Crystal record: Er2Fe3Al9 (Cmcm)

The starting structure is that of Ce2Rh3Al9 (Cmcm), with Ce replaced by Er, and Rh replaced by Fe.

Method
VASP relaxed the atoms and the lattice in PBE, with PBE PAW potentials (Al, Fe_pv, Er_3), a 520 eV cutoff, Gaussian smearing of 0.1 eV and 4×4×3 k-points along the computed cell's own vectors. The spins are collinear and spin–orbit coupling is left out, so no moment has an orbital part. An atom's moment is the part within a sphere round it, so the atoms' moments needn't add up to the cell's. In a test, such moments on V to Ni lay typically 0.2 to 0.4 μB from measured ordered moments. In a test, a search of spin orders like the one below ended with antiparallel spins for three in four known antiferromagnets, and with parallel ones for seven in eight ferromagnets.

Computing times, on virtual CPUs of a shared Intel Xeon server
Method | k-points | Work | Runs | Total CPU time
PBE (VASP) | 4×4×3 | 1 cell of 28 atoms, relaxed | 3 | 3.7 h
A total includes any relaxation, mostly from another method's geometry, and further runs for band edges, spin states, other properties or references, whose cells and meshes can differ.

The 4f electrons of Er are frozen in the core, as in Er³⁺, so no computed moment includes theirs. By Hund's rules the free ion has 9 μB, from spin and orbit together, and a crystal's field can lower that. The PBE formation energy is against the pure elements, each relaxed by the same method, and has no fitted corrections. In a test on known compounds, such values lay typically 0.05 eV per atom from measured enthalpies, and over 0.18 in one case of ten. It doesn't show whether the crystal is stable against other compounds.

Structure
The crystal is orthorhombic, Cmcm (No. 63), with a = 12.673 Å, b = 7.506 Å, c = 9.362 Å. These and the sites are of the conventional cell, and the computed one has 28 atoms.

Element | Site | Position | Spin moment in PBE, without the 4f electrons of Er (μB)
Al | 16h | 0.1689, 0.1698, 0.0706 | 0.00
Al | 8f | 0, 0.6653, 0.0390 | 0.00
Al | 4c | 0, 0.1281, 1/4 | −0.01
Al | 8g | 0.1103, 0.4486, 1/4 | 0.00
Fe | 8e | 0.3281, 0, 0 | 0.32
Fe | 4a | 0, 0, 0 | 1.09
Er | 8g | 0.3418, 0.3352, 1/4 | −0.04

Results
Net spin moment of the 28-atom cell, without the 4f electrons of Er: PBE gives 3.39 μB
Formation energy: PBE gives −0.416 eV/atom
Volume: PBE gives 15.90 Å³ per atom

In PBE the state given has parallel spins, and no gap or one of under 0.1 eV. Its spins started with sizes of 3 μB on Fe. The crystal was first relaxed from a start with parallel spins, and one other pattern of signs was then tried at that geometry. The first state is the one given. The other had antiparallel spins that cancel, and lay within 1 meV per atom of Fe of it, above or below. So small a difference leaves the true order open. The relaxation kept the symmetry of the atoms and their starting spins. Any distortions of under 0.02 Å were then averaged out.